Crystal record: W4Pt (R-3m)

W4Pt was modelled from V4Pt (R-3m) by replacing V by W.

We optimised the atoms and lattice with plane-wave r2SCAN in our DFT code, keeping the symmetry. For comparison we relaxed it with PBEsol (our DFT code).

Computing times, on virtual CPUs of a shared AMD EPYC server
Method | k-points | One run
r2SCAN (our DFT code) | 11×11×11 | 60 s on 1 CPU
PBEsol (our DFT code) | 11×11×11 | 30 s on 1 CPU
v2-sregTM (VASP) | 11×11×11 | not given
r2SCAN+SOC (our DFT code) | 11×11×11 | 67 s on 2 CPUs
HSE06 (our DFT code) | 9×9×9 | 48 s on 8 CPUs
One run is the wall time to compute the 5-atom cell from scratch, at fixed geometry with those k-points, plus any analysis of its bands, orbitals and charges, which differs between methods.

The plasma energy is the unscreened one, from the bands' slopes on the Fermi surface, which was sampled on a fine grid of its own, and not on the k-mesh. It is not the plasmon's energy, which is shifted by transitions between bands. Among metals that have been measured, Drude fits to optical data mostly come within 10% of such values for simple and noble metals. They are up to about 40% lower for transition metals and their compounds, and lower still for strongly correlated ones. The mean over directions is a root mean square. Spin-orbit coupling can matter with Pt and W: in tests on metals with 5d elements, it lowered the plasma energy by 5% typically and 17% at most. The resistivity is only the part that phonons cause in a perfect, ordered crystal, by the Boltzmann equation with harmonic phonons and no thermal expansion. In tests, half of 74 compounds measured 1.1 to 2 times r2SCAN's value, or 1.2 to 2.1 times PBEsol's, in part from their defects. A quarter measured more, carbides often several times as much, and a few about a third less than was computed. Spin-orbit coupling is left out, and can matter with Pt or W: in tests with Ta, W, Re, Ir and Pt, leaving it out put the resistivity 4 to 36% low. With a mean free path under about 3 nm a real metal's resistivity begins to saturate. That is left out, and may be why PBEsol puts titanium's and vanadium's about 25% high. Vanadium's is 60% high in r2SCAN, which makes its coupling too strong. The mean over directions is the inverse of the mean conductivity, and is near a polycrystal's value.

The crystal is trigonal (R-3m). Its primitive cell in POSCAR format:
W4Pt
1.0
2.2486 1.2982 4.5341
-2.2486 1.2982 4.5341
0 -2.5965 4.5341
W Pt
4 1
Direct
0.2076 0.2076 0.2076
0.7924 0.7924 0.7924
0.4066 0.4066 0.4066
0.5934 0.5934 0.5934
0 0 0

Formation energy (eV/atom): r2SCAN gives 0.163, PBEsol gives 0.149
Volume per atom (Å³): r2SCAN gives 15.88, PBEsol gives 15.67
Resistivity from phonons at 300 K (mean over directions), in μΩ cm: r2SCAN gives 36.9, PBEsol gives 44.6
Drude plasma energy (mean over directions), in eV: r2SCAN gives 4.64, PBEsol gives 4.83

It has no band gap in r2SCAN, and the states at the Fermi level are mainly W d and Pt d. It has none in HSE06 either.

At 0 K, r2SCAN finds no imaginary vibration in a supercell of 320 atoms. In r2SCAN it is unstable against its elements.